Crystal record: LaGe2TaO8 (I-4m2)

This crystal was modelled from LaSi2TaO8 (I-4m2; itself made from HfSiO4 by substitution) by replacing Si by Ge.

How was it computed?
We optimised the atoms and lattice with plane-wave PBEsol in GPAW, keeping the symmetry. We then ran G0W0@PBE (VASP) on the result. For comparison we relaxed it with the machine-learned potential MACE-MPA-0.

Computing times, on virtual CPUs of a shared server
Method | k-points | One run
PBEsol (GPAW) | 5×5×5 | 5.7 min on 2 CPUs
r2SCAN (VASP) | 5×5×5 | not given
HSE06 (VASP) | 3×3×3 | not given
G0W0@PBE (VASP) | 2×2×2 | not given
MACE-MPA-0 | n/a | under 1 s on 1 CPU
One run is the wall time to compute the 12-atom cell from scratch, at fixed geometry with those k-points, plus any analysis of its bands, orbitals and charges, which differs between methods.

The G0W0@PBE gap is rough, as its k-mesh is coarse.

Where are the atoms?
The crystal is tetragonal (I-4m2). Its primitive cell in POSCAR format:
LaGe2TaO8
1.0
-3.4968 3.4968 3.1244
3.4968 -3.4968 3.1244
3.4968 3.4968 -3.1244
O Ge La Ta
8 2 1 1
Direct
0.1229 0.3269 0.796
0.0389 0.7079 0.669
0.0389 0.3699 0.331
0.5309 0.3269 0.204
0.6731 0.4691 0.796
0.6301 0.9611 0.669
0.2921 0.9611 0.331
0.6731 0.8771 0.204
0.25 0.75 0.5
0.5 0.5 0
0 0 0
0.75 0.25 0.5

What does the calculation predict?
Property | Method and value
Band gap (eV) | PBEsol gives 2.89, G0W0@PBE gives 4.70
Formation energy (eV/atom) | PBEsol gives −2.324, MACE-MPA-0 gives −2.461
Volume per atom (Å³) | PBEsol gives 12.73, MACE-MPA-0 gives 12.99
Bulk modulus (GPa) | MACE-MPA-0 gives 170

In PBEsol the gap is indirect; the valence edge is mainly O p; the conduction edge is mainly Ta d, Ge s and O s.

What is known of its stability?
At 0 K, local-orbital PBE in the program CP2K finds no imaginary vibration at the zone centre.